Relaxed structures: ScHf3Zn8

One point defect at a time was put into ScHf3Zn8: Zn vacancy (site 4 of 4); Zn-on-Hf antisite (next to 3 Hf, 1 Sc and 12 Zn); C interstitial. The perfect cell has 36 atoms. Its lattice was held, and the atoms relaxed.

A neutral Zn vacancy (site 4 of 4) in ScHf3Zn8 (P3m1), 36-atom cell, relaxed in r2SCAN:
35
Lattice="0 0 8.3309 7.7785 -4.4909 0 7.7785 4.4909 0" pbc="T T T"
Zn 3.849 -2.223 1.577
Zn 6.537 -2.244 1.579
Zn 9.036 -2.222 1.577
Zn 11.702 -2.203 1.581
Zn 12.945 -0.051 1.581
Zn 2.619 -0.048 1.579
Zn 7.786 -0.046 1.568
Zn 6.443 2.268 1.579
Zn 9.119 2.262 1.568
Hf 5.225 0.016 3.14
Hf 10.366 0.003 3.149
Hf 7.784 4.449 3.14
Zn 2.599 1.501 3.638
Zn 12.963 1.49 3.638
Zn 7.812 1.478 3.66
Hf 7.769 -1.552 4.182
Hf 2.636 -1.462 4.182
Hf 12.962 -1.496 4.209
Zn 5.202 -1.451 5.714
Zn 10.273 -1.382 5.703
Zn 1.265 0.711 5.714
Zn 6.51 0.711 5.716
Zn 14.282 0.691 5.713
Zn 3.95 0.759 5.713
Zn 11.519 0.776 5.703
Zn 7.825 2.989 5.716
Hf 7.738 -1.591 7.29
Hf 12.915 -1.469 7.265
Hf 2.654 -1.415 7.29
Zn 10.371 -2.965 7.79
Zn 7.774 1.5 7.791
Zn 12.939 1.483 7.79
Sc 5.236 0.043 8.316
Sc 10.32 0.029 8.276
Sc 7.767 4.426 8.316

A neutral Zn vacancy (site 4 of 4) in ScHf3Zn8 (P3m1), 36-atom cell, relaxed in PBEsol:
35
Lattice="0 0 8.2506 7.7368 -4.4668 0 7.7368 4.4668 0" pbc="T T T"
Zn 7.74 -0.045 1.55
Zn 9.067 2.253 1.55
Zn 6.496 -2.231 1.553
Zn 8.986 -2.209 1.556
Zn 11.641 -2.194 1.56
Zn 12.878 -0.051 1.56
Zn 2.601 -0.043 1.553
Zn 6.409 2.255 1.561
Zn 11.564 2.256 1.556
Hf 5.191 0.02 3.123
Hf 10.306 0.006 3.147
Hf 7.736 4.428 3.123
Zn 10.32 -2.969 3.606
Zn 7.775 1.467 3.628
Zn 12.889 1.481 3.606
Hf 7.72 -1.546 4.121
Hf 2.62 -1.446 4.121
Hf 12.891 -1.487 4.16
Zn 5.169 -1.444 5.663
Zn 10.216 -1.371 5.659
Zn 1.256 0.712 5.663
Zn 6.482 0.703 5.667
Zn 14.208 0.688 5.664
Zn 3.929 0.752 5.664
Zn 11.453 0.771 5.659
Zn 7.79 2.969 5.667
Hf 7.704 -1.567 7.198
Hf 12.858 -1.468 7.173
Hf 2.63 -1.422 7.198
Zn 10.317 -2.953 7.715
Zn 7.744 1.485 7.716
Zn 12.874 1.476 7.715
Sc 5.2 0.036 8.244
Sc 10.283 0.019 8.226
Sc 7.727 4.413 8.244

A neutral Zn-on-Hf antisite (next to 3 Hf, 1 Sc and 12 Zn) in ScHf3Zn8 (P3m1), 36-atom cell, relaxed in r2SCAN:
{"group": "P31m", "cell": {"a": 8.982, "c": 8.331}, "sites": [["Hf", "2b", "1/3", "2/3", 0.6205], ["Hf", "3c", 0, 0.321, 0.502], ["Hf", "3c", 0, 0.3287, 0.1312], ["Sc", "1a", 0, 0, 0.9853], ["Sc", "2b", "1/3", "2/3", 0.002], ["Zn", "1a", 0, 0, 0.6215], ["Zn", "3c", 0, 0.4951, 0.8101], ["Zn", "3c", 0, 0.6608, 0.5632], ["Zn", "3c", 0, 0.6636, 0.0617], ["Zn", "3c", 0, 0.838, 0.31], ["Zn", "6d", 0.1641, 0.3396, 0.8138], ["Zn", "6d", 0.1699, 0.665, 0.3143]]}

A neutral Zn-on-Hf antisite (next to 3 Hf, 1 Sc and 12 Zn) in ScHf3Zn8 (P3m1), 36-atom cell, relaxed in PBEsol:
{"group": "P31m", "cell": {"a": 8.934, "c": 8.251}, "sites": [["Hf", "2b", "1/3", "2/3", 0.6196], ["Hf", "3c", 0, 0.3206, 0.5023], ["Hf", "3c", 0, 0.3295, 0.1316], ["Sc", "1a", 0, 0, 0.9879], ["Sc", "2b", "1/3", "2/3", 0.001], ["Zn", "1a", 0, 0, 0.6226], ["Zn", "3c", 0, 0.4946, 0.8104], ["Zn", "3c", 0, 0.6605, 0.5631], ["Zn", "3c", 0, 0.6632, 0.0616], ["Zn", "3c", 0, 0.838, 0.31], ["Zn", "6d", 0.1641, 0.3387, 0.814], ["Zn", "6d", 0.17, 0.665, 0.3137]]}

A neutral C interstitial in ScHf3Zn8 (P3m1), 36-atom cell, relaxed in r2SCAN:
37
Lattice="0 0 8.3309 7.7785 -4.4909 0 7.7785 4.4909 0" pbc="T T T"
C 3.976 -0.698 0.914
Zn 6.536 -2.287 1.495
Zn 9.018 -2.213 1.523
Zn 11.659 -2.178 1.495
Zn 7.737 -0.086 1.5
Zn 12.964 -0.066 1.523
Zn 6.387 2.252 1.5
Zn 9.005 2.205 1.556
Zn 2.253 -0.057 1.691
Zn 11.448 1.98 1.691
Hf 4.984 -0.116 2.819
Hf 10.287 -0.029 3.119
Hf 7.712 4.432 3.119
Zn 10.329 -2.99 3.605
Zn 7.703 1.454 3.565
Zn 12.946 1.458 3.605
Hf 7.676 -1.525 4.097
Hf 5.111 2.92 4.097
Hf 10.313 2.961 4.298
Zn 6.409 0.706 5.521
Zn 5.166 -1.471 5.636
Zn 10.323 -1.458 5.645
Zn 3.902 0.718 5.636
Zn 14.27 0.688 5.645
Zn 1.242 0.696 5.686
Zn 9.059 0.698 5.659
Zn 11.595 0.727 5.686
Zn 7.726 3.005 5.659
Hf 7.788 -1.565 7.178
Hf 12.91 -1.455 7.178
Hf 2.788 -1.384 7.484
Zn 10.356 -2.933 7.73
Zn 7.867 1.548 7.733
Zn 13.01 1.453 7.73
Sc 5.434 0.143 8.063
Sc 10.325 -0.016 8.257
Sc 7.741 4.459 8.257

A neutral C interstitial in ScHf3Zn8 (P3m1), 36-atom cell, relaxed in PBEsol:
37
Lattice="0 0 8.2506 7.7368 -4.4668 0 7.7368 4.4668 0" pbc="T T T"
C 3.956 -0.694 0.898
Zn 6.493 -2.268 1.48
Zn 8.966 -2.199 1.506
Zn 11.598 -2.176 1.48
Zn 7.694 -0.082 1.48
Zn 12.895 -0.069 1.506
Zn 6.355 2.238 1.48
Zn 8.961 2.196 1.541
Zn 2.239 -0.054 1.671
Zn 11.388 1.967 1.671
Hf 4.962 -0.113 2.796
Hf 10.232 -0.033 3.097
Hf 7.666 4.411 3.097
Zn 7.67 1.45 3.531
Zn 10.271 -2.97 3.571
Zn 12.879 1.446 3.571
Hf 7.636 -1.515 4.06
Hf 5.085 2.903 4.06
Hf 10.262 2.947 4.253
Zn 6.378 0.705 5.466
Zn 5.136 -1.462 5.577
Zn 10.272 -1.452 5.601
Zn 1.235 0.691 5.635
Zn 3.881 0.712 5.577
Zn 9.014 0.697 5.609
Zn 11.531 0.724 5.635
Zn 14.194 0.688 5.601
Zn 7.689 2.991 5.609
Hf 7.748 -1.559 7.104
Hf 12.84 -1.444 7.104
Hf 2.758 -1.385 7.398
Zn 10.304 -2.932 7.662
Zn 7.824 1.539 7.661
Zn 12.929 1.456 7.662
Sc 5.405 0.143 7.969
Sc 10.268 -0.018 8.18
Sc 7.697 4.435 8.18
